Relaxed structures: InBAs2

In InBAs2, every In atom was replaced by Al or Ga. Each began in the structure of InBAs2, and the atoms and the lattice relaxed within its symmetry.

InBAs2 (R3m), unstable to distortion according to a learned potential, relaxed in r2SCAN (VASP):
{"group": "R3m", "cell": {"a": 3.841, "c": 38.977}, "sites": [["As", "3a", 0, 0, 0.2631], ["As", "3a", 0, 0, 0.498], ["As", "3a", 0, 0, 0.7346], ["As", "3a", 0, 0, 0.9988], ["B", "3a", 0, 0, 0.6819], ["B", "3a", 0, 0, 0.9459], ["In", "3a", 0, 0, 0.1957], ["In", "3a", 0, 0, 0.432]]}

InBAs2 (R3m), unstable to distortion according to a learned potential, relaxed in PBEsol (VASP):
{"group": "R3m", "cell": {"a": 3.806, "c": 39.023}, "sites": [["As", "3a", 0, 0, 0.2637], ["As", "3a", 0, 0, 0.4979], ["As", "3a", 0, 0, 0.7339], ["As", "3a", 0, 0, 0.9987], ["B", "3a", 0, 0, 0.6813], ["B", "3a", 0, 0, 0.9458], ["In", "3a", 0, 0, 0.1965], ["In", "3a", 0, 0, 0.4322]]}

InBAs2 (R3m), unstable to distortion according to a learned potential, relaxed in BEEF-vdW (VASP):
{"group": "R3m", "cell": {"a": 3.891, "c": 39.583}, "sites": [["As", "3a", 0, 0, 0.0012], ["As", "3a", 0, 0, 0.2661], ["As", "3a", 0, 0, 0.502], ["As", "3a", 0, 0, 0.7362], ["B", "3a", 0, 0, 0.0539], ["B", "3a", 0, 0, 0.3185], ["In", "3a", 0, 0, 0.5683], ["In", "3a", 0, 0, 0.8038]]}

AlBAs2 (R3m), relaxed in r2SCAN (VASP):
{"group": "R3m", "cell": {"a": 3.695, "c": 36.966}, "sites": [["Al", "3a", 0, 0, 0.5667], ["Al", "3a", 0, 0, 0.8076], ["As", "3a", 0, 0, 0.0006], ["As", "3a", 0, 0, 0.2601], ["As", "3a", 0, 0, 0.5011], ["As", "3a", 0, 0, 0.7409], ["B", "3a", 0, 0, 0.0565], ["B", "3a", 0, 0, 0.3164]]}

AlBAs2 (R3m), relaxed in PBEsol (VASP):
{"group": "R3m", "cell": {"a": 3.68, "c": 37.053}, "sites": [["Al", "3a", 0, 0, 0.5667], ["Al", "3a", 0, 0, 0.807], ["As", "3a", 0, 0, 0.0006], ["As", "3a", 0, 0, 0.2607], ["As", "3a", 0, 0, 0.5012], ["As", "3a", 0, 0, 0.7404], ["B", "3a", 0, 0, 0.0564], ["B", "3a", 0, 0, 0.3168]]}

AlBAs2 (R3m), relaxed in BEEF-vdW (VASP):
{"group": "R3m", "cell": {"a": 3.734, "c": 37.345}, "sites": [["Al", "3a", 0, 0, 0.1925], ["Al", "3a", 0, 0, 0.4332], ["As", "3a", 0, 0, 0.2592], ["As", "3a", 0, 0, 0.4989], ["As", "3a", 0, 0, 0.7398], ["As", "3a", 0, 0, 0.9994], ["B", "3a", 0, 0, 0.6836], ["B", "3a", 0, 0, 0.9436]]}

GaBAs2 (R3m), relaxed in r2SCAN (VASP):
{"group": "R3m", "cell": {"a": 3.698, "c": 36.725}, "sites": [["As", "3a", 0, 0, 0.2588], ["As", "3a", 0, 0, 0.499], ["As", "3a", 0, 0, 0.7402], ["As", "3a", 0, 0, 0.9995], ["B", "3a", 0, 0, 0.6838], ["B", "3a", 0, 0, 0.9431], ["Ga", "3a", 0, 0, 0.1923], ["Ga", "3a", 0, 0, 0.4333]]}

GaBAs2 (R3m), relaxed in PBEsol (VASP):
{"group": "R3m", "cell": {"a": 3.683, "c": 36.722}, "sites": [["As", "3a", 0, 0, 0.2591], ["As", "3a", 0, 0, 0.499], ["As", "3a", 0, 0, 0.7398], ["As", "3a", 0, 0, 0.9995], ["B", "3a", 0, 0, 0.6835], ["B", "3a", 0, 0, 0.9431], ["Ga", "3a", 0, 0, 0.1926], ["Ga", "3a", 0, 0, 0.4334]]}

GaBAs2 (R3m), relaxed in BEEF-vdW (VASP):
{"group": "R3m", "cell": {"a": 3.747, "c": 37.276}, "sites": [["As", "3a", 0, 0, 0.0006], ["As", "3a", 0, 0, 0.2603], ["As", "3a", 0, 0, 0.501], ["As", "3a", 0, 0, 0.7408], ["B", "3a", 0, 0, 0.0566], ["B", "3a", 0, 0, 0.3164], ["Ga", "3a", 0, 0, 0.5669], ["Ga", "3a", 0, 0, 0.8075]]}

GaBAs2 (R3m), held on the lattice of InBAs2, relaxed in r2SCAN (VASP):
{"group": "R3m", "cell": {"a": 3.841, "c": 38.976}, "sites": [["As", "3a", 0, 0, 0.259], ["As", "3a", 0, 0, 0.499], ["As", "3a", 0, 0, 0.7399], ["As", "3a", 0, 0, 0.9994], ["B", "3a", 0, 0, 0.6845], ["B", "3a", 0, 0, 0.9442], ["Ga", "3a", 0, 0, 0.1916], ["Ga", "3a", 0, 0, 0.4324]]}

GaBAs2 (R3m), held on the lattice of InBAs2, relaxed in PBEsol (VASP):
{"group": "R3m", "cell": {"a": 3.806, "c": 39.023}, "sites": [["As", "3a", 0, 0, 0.2594], ["As", "3a", 0, 0, 0.4989], ["As", "3a", 0, 0, 0.7394], ["As", "3a", 0, 0, 0.9994], ["B", "3a", 0, 0, 0.6842], ["B", "3a", 0, 0, 0.9442], ["Ga", "3a", 0, 0, 0.192], ["Ga", "3a", 0, 0, 0.4324]]}

GaBAs2 (R3m), held on the lattice of InBAs2, relaxed in BEEF-vdW (VASP):
{"group": "R3m", "cell": {"a": 3.891, "c": 39.587}, "sites": [["As", "3a", 0, 0, 0.0006], ["As", "3a", 0, 0, 0.2608], ["As", "3a", 0, 0, 0.5011], ["As", "3a", 0, 0, 0.7402], ["B", "3a", 0, 0, 0.0553], ["B", "3a", 0, 0, 0.3157], ["Ga", "3a", 0, 0, 0.5681], ["Ga", "3a", 0, 0, 0.8082]]}
